Relaxed structures: Sc7InN8

The amount of Zr in Sc7InN8 was varied, by putting it in place of one Sc atom (site 3 of 5) in cells of 32 and 16 atoms. In each cell the atoms and the lattice relaxed.

Zr substituting for Sc (site 3 of 5) in Sc7InN8 (P2/m), 7.14% Zr, relaxed in PBE (Quantum ESPRESSO):
{"group": "C2/m", "cell": {"a": 11.118, "b": 6.423, "c": 11.134, "beta": 109.69}, "sites": [["In", "4f", 0.25, 0.25, 0.5], ["N", "4i", 0.1206, 0, 0.369], ["N", "4i", 0.1206, 0.5, 0.3699], ["N", "4i", 0.1246, 0.5, 0.8772], ["N", "4i", 0.1253, 0, 0.8759], ["N", "8j", 0.121, 0.2501, 0.6286], ["N", "8j", 0.1249, 0.2516, 0.124], ["Sc", "2a", 0, 0, 0], ["Sc", "2c", 0, 0, 0.5], ["Sc", "2d", 0, 0.5, 0.5], ["Sc", "4e", 0.25, 0.25, 0], ["Sc", "4i", 0.248, 0, 0.7504], ["Sc", "4i", 0.2492, 0.5, 0.751], ["Sc", "8j", 0, 0.2486, 0.25], ["Zr", "2b", 0, 0.5, 0]]}

Zr substituting for Sc (site 3 of 5) in Sc7InN8 (P2/m), 14.3% Zr, relaxed in PBE (Quantum ESPRESSO):
16
Lattice="0 -3.2142 0 -5.5658 0 -0.001 1.8155 0 -10.4946" pbc="T T T"
N 0.881 -1.607 -9.2
N -1.894 0 -9.191
Sc -2.833 -1.607 -7.878
Sc -0.029 0 -7.858
N -0.926 -1.607 -6.616
N -3.792 0 -6.595
Sc 0.908 -1.607 -5.247
In -1.875 0 -5.248
N -2.825 -1.607 -3.88
N 0.042 0 -3.9
Sc -0.917 -1.607 -2.618
Sc -3.722 0 -2.637
N -4.631 -1.607 -1.295
N -1.857 0 -1.305
Zr -2.783 -1.607 -0.001
Sc 0 0 0
